Relaxed structures: CaCu2SnSe4

In CaCu2SnSe4, every Sn atom was replaced by Ge or Pb. Each began in the structure of CaCu2SnSe4, and the atoms and the lattice relaxed within its symmetry.

CaCu2GeSe4 (I-4), held on the lattice of CaCu2SnSe4, relaxed in PBEsol (VASP):
{"group": "I-4", "cell": {"a": 5.816, "c": 12.0}, "sites": [["Ca", "2d", 0, 0.5, 0.75], ["Cu", "2a", 0, 0, 0], ["Cu", "2c", 0, 0.5, 0.25], ["Ge", "2b", 0, 0, 0.5], ["Se", "8g", 0.2179, 0.722, 0.3875]]}
